Relaxed structures from a DFT study of Ag on Ga's site in Ga2O3 (C2/m)

They can include metastable forms and reference structures, such as a clean host or a free molecule. Learned potentials proposed many of the starting structures, and made any amorphous part.

A periodic cell (AgGa31O48, charge -2), relaxed in DD-RSH-CAM:
80
Lattice="7.5168 1.5199 -5.6385 -6.1282 7.5993 -0.0024 4.7396 7.5993 5.6432" pbc="T T T"
O 3.406 6.009 -5.3
Ga 5.358 3.009 -4.622
Ga 5.339 6.055 -4.617
O 7.268 3.046 -4.273
O 1.126 7.581 -4.281
Ga 8.259 4.557 -3.963
Ga 2.123 6.074 -3.974
Ga 2.108 9.111 -4.018
O 5.05 1.502 -3.461
O 5.036 4.472 -3.463
O 4.743 7.18 -3.265
O 2.469 3.051 -2.241
O 2.424 6.066 -2.182
O 8.684 7.585 -2.162
O 2.512 9.108 -2.221
O 2.462 12.181 -2.17
Ga 5.464 4.564 -1.694
Ga -0.708 6.071 -1.656
Ga 5.414 7.554 -1.659
Ga -0.706 9.148 -1.662
Ga 5.417 10.678 -1.675
O 6.384 9.116 -1.459
O 0.282 4.557 -1.373
O 0.254 7.611 -1.371
O 0.319 10.645 -1.37
O 6.44 6.072 -1.306
O 6.436 12.163 -1.34
Ga 8.328 9.126 -1.061
Ga 2.219 10.639 -1.058
Ga 2.218 1.506 -1.044
Ga 2.191 4.545 -1.049
Ga 8.332 6.083 -1.013
Ga 2.174 7.596 -1.043
O -2.076 5.83 -0.481
O -2.081 9.367 -0.493
O 4.113 4.607 -0.407
O 4.085 7.619 -0.353
O 10.251 9.107 -0.375
O 4.101 10.654 -0.353
O 4.109 13.665 -0.385
O -4.292 7.594 0.173
O 2.008 3.104 0.328
O 2.086 6.067 0.348
O 2.089 9.168 0.339
O 8.192 7.609 0.361
O 8.17 10.593 0.354
O 2.057 12.17 0.388
Ga 3.951 6.109 1.007
Ga 3.95 9.132 1.027
Ga -2.197 10.66 0.996
Ga 3.947 12.164 1.038
Ga 3.971 15.189 1.033
O 5.861 6.102 1.349
Ag -2.217 7.594 1.323
O 5.862 9.115 1.315
O -0.252 4.564 1.403
O -0.001 7.602 1.376
O -0.269 10.63 1.364
O 5.852 12.162 1.353
Ga 6.849 7.606 1.649
Ga 6.823 10.642 1.637
Ga 0.681 12.164 1.645
Ga 0.787 6.057 1.681
Ga 0.779 9.149 1.673
O 3.641 4.633 2.158
O 3.628 7.624 2.193
O 3.631 10.646 2.196
O 3.643 13.681 2.185
O -2.784 9.528 2.358
O 1.094 12.144 3.409
O 1.186 15.2 3.395
O 1.163 9.145 3.465
Ga -2.071 12.138 3.93
Ga 4.086 7.593 3.972
Ga 4.05 10.645 3.98
O 5.03 9.132 4.215
O -1.1 13.653 4.217
Ga 0.812 10.655 4.606
Ga 0.832 13.686 4.604
O 2.711 10.587 5.273

A periodic cell (AgGa31O48, charge +1, net moment 1 μB), relaxed in HSE06:
80
Lattice="7.5168 1.5199 -5.6385 -6.1282 7.5993 -0.0024 4.7396 7.5993 5.6432" pbc="T T T"
O 3.429 6.063 -5.303
Ga 5.322 3.009 -4.612
Ga 5.317 5.994 -4.601
O 7.24 3.033 -4.272
O 1.108 7.6 -4.267
Ga 8.228 4.551 -3.978
Ga 2.104 6.084 -3.985
Ga 2.067 9.115 -3.931
O 4.981 1.505 -3.454
O 4.965 4.511 -3.438
O 4.844 7.426 -3.354
O 2.511 3.084 -2.239
O 2.517 6.098 -2.199
O 8.698 7.588 -2.195
O 2.56 9.116 -2.181
O 2.585 12.152 -2.211
Ga 5.445 4.554 -1.67
Ga -0.666 6.095 -1.684
Ga -0.668 9.147 -1.698
Ga 5.445 7.569 -1.608
Ga 5.441 10.62 -1.646
O 6.444 6.06 -1.366
O 6.423 9.097 -1.423
O 0.324 10.65 -1.386
O 6.418 12.145 -1.406
O 0.279 4.571 -1.35
O 0.273 7.62 -1.326
Ga 2.21 1.575 -1.111
Ga 2.198 4.58 -1.052
Ga 8.352 6.067 -1.043
Ga 2.204 7.605 -1.025
Ga 8.34 9.108 -1.049
Ga 2.224 10.646 -1.038
O -2.054 9.27 -0.456
O 4.096 4.593 -0.381
O 10.228 9.12 -0.363
O 4.105 10.626 -0.36
O 4.101 13.677 -0.36
O -2.032 6.048 -0.342
O 4.096 7.596 -0.335
O 2.035 3.057 0.347
O 8.165 10.631 0.34
O 2.035 6.085 0.368
O -4.087 7.582 0.384
O 8.175 7.598 0.36
O 2.044 9.113 0.372
O 2.058 12.151 0.363
Ag -2.195 7.58 0.987
Ga -2.185 10.69 0.981
Ga 3.936 15.188 1.03
Ga 3.941 6.092 1.054
Ga 3.939 9.114 1.061
Ga 3.936 12.157 1.053
O -0.301 4.548 1.4
O 5.856 6.084 1.387
O -0.267 7.585 1.435
O 5.857 9.112 1.362
O -0.285 10.64 1.357
O 5.842 12.176 1.35
Ga 6.818 10.651 1.627
Ga 0.708 12.161 1.65
Ga 0.728 6.038 1.679
Ga 6.851 7.6 1.672
Ga 0.719 9.142 1.668
O 3.594 4.561 2.19
O 3.591 7.6 2.214
O -2.552 9.139 2.185
O 3.609 10.636 2.207
O 3.583 13.683 2.206
O 1.166 9.112 3.435
O 1.175 12.148 3.428
O 1.163 15.193 3.462
Ga 4.049 7.599 3.982
Ga 4.06 10.638 3.98
Ga -2.093 12.146 3.966
O 5.045 9.113 4.278
O -1.103 13.669 4.273
Ga 0.812 10.622 4.585
Ga 0.782 13.642 4.562
O 2.714 10.63 5.277

A periodic cell (AgGa31O48, charge +1, net moment 1 μB), relaxed in DD-RSH-CAM:
80
Lattice="7.5168 1.5199 -5.6385 -6.1282 7.5993 -0.0024 4.7396 7.5993 5.6432" pbc="T T T"
O 3.444 6.056 -5.284
Ga 5.329 2.999 -4.62
Ga 5.334 5.95 -4.648
O 7.247 3.033 -4.286
O 1.116 7.602 -4.287
Ga 8.226 4.551 -3.981
Ga 2.087 6.082 -3.991
Ga 2.065 9.117 -3.937
O 5.025 1.504 -3.468
O 5.007 4.509 -3.447
O 4.834 7.333 -3.266
O 2.46 3.104 -2.254
O 2.484 6.109 -2.203
O 8.653 7.581 -2.192
O 2.526 9.115 -2.179
O 2.553 12.154 -2.211
Ga 5.449 4.553 -1.67
Ga -0.67 6.1 -1.671
Ga -0.672 9.163 -1.703
Ga 5.438 10.621 -1.658
Ga 5.479 7.56 -1.495
O 6.418 9.099 -1.398
O 0.328 10.658 -1.385
O 6.411 12.142 -1.397
O 0.271 4.579 -1.344
O 6.451 6.048 -1.336
O 0.259 7.628 -1.325
Ga 2.222 1.594 -1.113
Ga 2.192 4.59 -1.055
Ga 8.358 6.061 -1.035
Ga 2.185 7.611 -1.018
Ga 8.346 9.107 -1.049
Ga 2.219 10.647 -1.037
O -2.066 9.357 -0.527
O 4.089 4.614 -0.394
O 10.225 9.114 -0.381
O 4.097 10.623 -0.375
O 4.099 13.677 -0.372
O -2.039 6.044 -0.322
O 4.076 7.596 -0.325
O 8.176 10.63 0.345
O 2.037 3.072 0.354
O 2.035 6.092 0.378
O -4.065 7.584 0.411
O 8.18 7.599 0.373
O 2.045 9.113 0.386
O 2.069 12.153 0.375
Ga -2.179 10.692 0.947
Ag -2.19 7.57 1.004
Ga 3.941 12.16 1.046
Ga 3.943 15.186 1.025
Ga 3.937 6.091 1.06
Ga 3.933 9.118 1.066
O -0.279 10.646 1.342
O 5.843 12.175 1.329
O -0.303 4.546 1.383
O 5.859 6.088 1.377
O -0.275 7.574 1.43
O 5.857 9.108 1.351
Ga 6.811 10.651 1.613
Ga 0.704 12.162 1.648
Ga 0.717 6.036 1.677
Ga 6.847 7.6 1.682
Ga 0.696 9.136 1.66
O 3.625 4.558 2.184
O 3.628 7.601 2.221
O -2.496 9.131 2.166
O 3.64 10.641 2.203
O 3.623 13.684 2.207
O 1.122 9.107 3.43
O 1.14 12.148 3.433
O 1.135 15.193 3.47
Ga 4.07 7.599 3.989
Ga 4.079 10.639 3.973
Ga -2.084 12.147 3.961
O 5.052 9.118 4.282
O -1.099 13.665 4.279
Ga 0.802 10.615 4.58
Ga 0.784 13.643 4.573
O 2.709 10.616 5.25
